Relaxed structures: CdZnIn4O8

In CdZnIn4O8, every In atom was replaced by Al, Sc or Ga. Each began in the structure of CdZnIn4O8, and the atoms and the lattice relaxed within its symmetry.

CdZnIn4O8 (F-43m), relaxed in RPBE (SIESTA):
{"group": "F-43m", "cell": {"a": 9.33}, "sites": [["Cd", "4d", 0.25, 0.25, 0.75], ["In", "16e", 0.1252, 0.1252, 0.1252], ["O", "16e", 0.1121, 0.1121, 0.8879], ["O", "16e", 0.1319, 0.1319, 0.3681], ["Zn", "4b", 0, 0, 0.5]]}

CdZnAl4O8 (F-43m), relaxed in RPBE (SIESTA):
{"group": "F-43m", "cell": {"a": 8.402}, "sites": [["Al", "16e", 0.1245, 0.1245, 0.1245], ["Cd", "4d", 0.25, 0.25, 0.75], ["O", "16e", 0.1049, 0.1049, 0.8951], ["O", "16e", 0.1401, 0.1401, 0.3599], ["Zn", "4b", 0, 0, 0.5]]}

CdZnSc4O8 (F-43m), relaxed in RPBE (SIESTA):
{"group": "F-43m", "cell": {"a": 9.034}, "sites": [["Cd", "4d", 0.25, 0.25, 0.75], ["O", "16e", 0.1085, 0.1085, 0.8915], ["O", "16e", 0.1352, 0.1352, 0.3648], ["Sc", "16e", 0.1248, 0.1248, 0.1248], ["Zn", "4b", 0, 0, 0.5]]}

CdZnGa4O8 (F-43m), relaxed in RPBE (SIESTA):
{"group": "F-43m", "cell": {"a": 8.718}, "sites": [["Cd", "4d", 0.25, 0.25, 0.75], ["Ga", "16e", 0.1248, 0.1248, 0.1248], ["O", "16e", 0.1073, 0.1073, 0.8927], ["O", "16e", 0.1372, 0.1372, 0.3628], ["Zn", "4b", 0, 0, 0.5]]}

CdZnSc4O8 (F-43m), held on the lattice of CdZnIn4O8, relaxed in RPBE (SIESTA):
{"group": "F-43m", "cell": {"a": 9.33}, "sites": [["Cd", "4d", 0.25, 0.25, 0.75], ["O", "16e", 0.1073, 0.1073, 0.8927], ["O", "16e", 0.1373, 0.1373, 0.3627], ["Sc", "16e", 0.1245, 0.1245, 0.1245], ["Zn", "4b", 0, 0, 0.5]]}
